Crystal record: ZrCuAl (P63/mmc)

This crystal was built from TiCuAl (P63/mmc) by replacing Ti by Zr.

Structure relaxed by r2SCAN in our DFT code. Relaxed separately: PBEsol (our DFT code).

Computing times, on virtual CPUs of a shared AMD EPYC server
Method | k-points | One run
r2SCAN (our DFT code) | 10×10×7 | 33 s on 1 CPU
PBEsol (our DFT code) | 10×10×7 | 15 s on 1 CPU
TPSS (Quantum ESPRESSO) | 10×10×7 | not given
HSE06 (our DFT code) | 8×8×6 | 34 s on 4 CPUs
One run is the wall time to compute the 6-atom cell from scratch, at fixed geometry with those k-points, plus any analysis of its bands, orbitals and charges, which differs between methods.

A machine-learned potential finds that this structure, once disturbed, distorts and gains at least 15 meV per atom. The plasma energy is the unscreened one, from the bands' slopes on the Fermi surface, which was sampled on a fine grid of its own, and not on the k-mesh. It is not the plasmon's energy, which is shifted by transitions between bands. Among metals that have been measured, Drude fits to optical data mostly come within 10% of such values for simple and noble metals. They are up to about 40% lower for transition metals and their compounds, and lower still for strongly correlated ones. The mean over directions is a root mean square. The product ρλ of resistivity and mean free path follows from the Fermi surface alone, which was sampled on a fine grid of its own, and not on the k-mesh. It assumes one mean free path λ for all electrons, and gives neither ρ nor λ by itself. The smaller it is, the less resistivity a thin film's or wire's surfaces add. As a guide to real films it is rough: among metals that have been measured, fits to resistivity against thickness match it for some, and are larger for most, at times tenfold. The mean over directions is a harmonic one.

The crystal is hexagonal (P63/mmc). Its primitive cell in fractional coordinates:
a, b, c = 4.246, 4.246, 6.461 Å; α, β, γ = 90°, 90°, 120°
Al 0.3333 0.6667 0.75
Al 0.6667 0.3333 0.25
Zr 0 0 0
Zr 0 0 0.5
Cu 0.3333 0.6667 0.25
Cu 0.6667 0.3333 0.75

At 0 K, PBEsol finds it unstable, with imaginary vibration at the zone centre (down to 103i cm⁻¹).

Method | Formation energy (eV/atom) | Volume per atom (Å³) | Drude plasma energy (mean over directions), in eV | Resistivity times mean free path, ρλ (mean over directions), in 10⁻¹⁶ Ω m²
r2SCAN | −0.411 | 16.81 | 3.83 | 13.7
PBEsol | −0.380 | 16.47 | 3.77 | 11.5

It has no band gap in r2SCAN. It has none in HSE06 either. The force field EAM has no result, as it relaxes the crystal to another structure.